Crystal record: Ca7LaZn2 (Amm2)

This crystal was modelled from Sr4Zn (I4/mmm) by replacing Sr by Ca, then replacing 12.5% of the Ca by La in an ordered pattern.

How was it computed?
The geometry is from r2SCAN (500 eV cutoff) under symmetry constraints. Values from PBEsol and the machine-learned potential SevenNet-0 follow a separate relaxation.

Computing times, on virtual CPUs of a shared AMD EPYC server
Method | k-points | One run
r2SCAN | 6×6×6 | 3.1 min on 1 CPU
PBEsol | 6×6×6 | 1.7 min on 1 CPU
SevenNet-0 | n/a | under 1 s on 1 CPU
One run is the wall time to compute the 10-atom cell from scratch, at fixed geometry with those k-points, plus any analysis of its bands, orbitals and charges, which differs between methods.

The density of states is a broadened average over interpolated bands, and can be 20% or more from the value at the Fermi level itself.

Where are the atoms?
Orthorhombic, Amm2 (No. 38), with a = 5.249 Å, b = 5.281 Å, c = 25.265 Å
Zn 2a (0, 0, 0.9994), 2b (1/2, 0, 0.5021)
La 2a (0, 0, 0.8080)
Ca 2b (1/2, 0, 0.3096), 2b (1/2, 0, 0.6908), 2a (0, 0, 0.1908), 2a (0, 0, 0.5713), 2b (1/2, 0, 0.0694), 2b (1/2, 0, 0.9286), 2a (0, 0, 0.4299)

What does the calculation predict?
Property | Method and value
Formation energy (eV/atom) | r2SCAN gives −0.048, PBEsol gives −0.029, SevenNet-0 gives −0.081
Volume per atom (Å³) | r2SCAN gives 35.02, PBEsol gives 33.13, SevenNet-0 gives 34.87
Bulk modulus (GPa) | SevenNet-0 gives 21
Density of states within 0.4 eV of E_F (states/eV per atom) | r2SCAN gives 1.12, PBEsol gives 1.26

It has no band gap in r2SCAN.

What is known of its stability?
At 0 K, r2SCAN finds no imaginary vibration at the zone centre. Its r2SCAN energy of mixing from Ca4Zn and La4Zn in the I4/mmm structure is +49 meV/atom.